Relaxed structures: Pt3S3TeSe2

Biaxial strain was applied to Pt3S3TeSe2 in the (001) plane. Positive strain is tensile. Indices refer to the conventional cell of the ordered crystal (Cm). The atoms and the rest of the lattice relaxed, so that the only stress is the imposed one.

Pt3S3TeSe2 (Cm), relaxed in PBEsol:
{"group": "Cm", "cell": {"a": 11.88, "b": 3.702, "c": 8.339, "beta": 97.7}, "sites": [["Pt", "2a", 0.0094, 0, 0.9913], ["Pt", "2a", 0.1684, 0.5, 0.3281], ["Pt", "2a", 0.3285, 0, 0.6759], ["S", "2a", 0.0407, 0, 0.2758], ["S", "2a", 0.297, 0, 0.3858], ["S", "2a", 0.464, 0.5, 0.7021], ["Se", "2a", 0.1544, 0.5, 0.0172], ["Se", "2a", 0.3664, 0, 0.9776], ["Te", "2a", 0.1711, 0.5, 0.6463]]}

Pt3S3TeSe2 (Cm), -1.6% biaxial strain in the (001) plane, relaxed in PBEsol:
{"group": "Cm", "cell": {"a": 11.691, "b": 3.643, "c": 8.332, "beta": 96.43}, "sites": [["Pt", "2a", 0.0092, 0, 0.9918], ["Pt", "2a", 0.168, 0.5, 0.3284], ["Pt", "2a", 0.3293, 0, 0.6749], ["S", "2a", 0.0373, 0, 0.2765], ["S", "2a", 0.2997, 0, 0.3848], ["S", "2a", 0.4679, 0.5, 0.7027], ["Se", "2a", 0.1572, 0.5, 0.0176], ["Se", "2a", 0.3627, 0, 0.9764], ["Te", "2a", 0.1686, 0.5, 0.6469]]}

Pt3S3TeSe2 (Cm), -0.8% biaxial strain in the (001) plane, relaxed in PBEsol:
{"group": "Cm", "cell": {"a": 11.785, "b": 3.673, "c": 8.334, "beta": 97.07}, "sites": [["Pt", "2a", 0.0093, 0, 0.9915], ["Pt", "2a", 0.1682, 0.5, 0.3282], ["Pt", "2a", 0.3289, 0, 0.6754], ["S", "2a", 0.039, 0, 0.2761], ["S", "2a", 0.2983, 0, 0.3854], ["S", "2a", 0.4659, 0.5, 0.7023], ["Se", "2a", 0.1559, 0.5, 0.0173], ["Se", "2a", 0.3646, 0, 0.9771], ["Te", "2a", 0.1698, 0.5, 0.6467]]}

Pt3S3TeSe2 (Cm), +0.8% biaxial strain in the (001) plane, relaxed in PBEsol:
{"group": "Cm", "cell": {"a": 11.972, "b": 3.732, "c": 8.346, "beta": 98.33}, "sites": [["Pt", "2a", 0.0094, 0, 0.9911], ["Pt", "2a", 0.1687, 0.5, 0.328], ["Pt", "2a", 0.3282, 0, 0.6762], ["S", "2a", 0.0424, 0, 0.2755], ["S", "2a", 0.2958, 0, 0.3863], ["S", "2a", 0.4622, 0.5, 0.702], ["Se", "2a", 0.1529, 0.5, 0.017], ["Se", "2a", 0.3681, 0, 0.9779], ["Te", "2a", 0.1724, 0.5, 0.646]]}

Pt3S3TeSe2 (Cm), +1.6% biaxial strain in the (001) plane, relaxed in PBEsol:
{"group": "Cm", "cell": {"a": 12.066, "b": 3.762, "c": 8.354, "beta": 98.95}, "sites": [["Pt", "2a", 0.0093, 0, 0.991], ["Pt", "2a", 0.1689, 0.5, 0.3278], ["Pt", "2a", 0.328, 0, 0.6765], ["S", "2a", 0.0439, 0, 0.2753], ["S", "2a", 0.2946, 0, 0.3867], ["S", "2a", 0.4604, 0.5, 0.7019], ["Se", "2a", 0.1512, 0.5, 0.0169], ["Se", "2a", 0.3698, 0, 0.9782], ["Te", "2a", 0.1739, 0.5, 0.6456]]}

Pt3S3TeSe2 (Cm), +1.6% biaxial strain in the (001) plane, other dimensions held, relaxed in PBEsol:
{"group": "Cm", "cell": {"a": 12.072, "b": 3.762, "c": 8.341, "beta": 97.84}, "sites": [["Pt", "2a", 0.0089, 0, 0.9912], ["Pt", "2a", 0.1687, 0.5, 0.3279], ["Pt", "2a", 0.3286, 0, 0.6762], ["S", "2a", 0.044, 0, 0.2759], ["S", "2a", 0.2941, 0, 0.3858], ["S", "2a", 0.461, 0.5, 0.7022], ["Se", "2a", 0.1504, 0.5, 0.0161], ["Se", "2a", 0.3694, 0, 0.978], ["Te", "2a", 0.1749, 0.5, 0.6466]]}
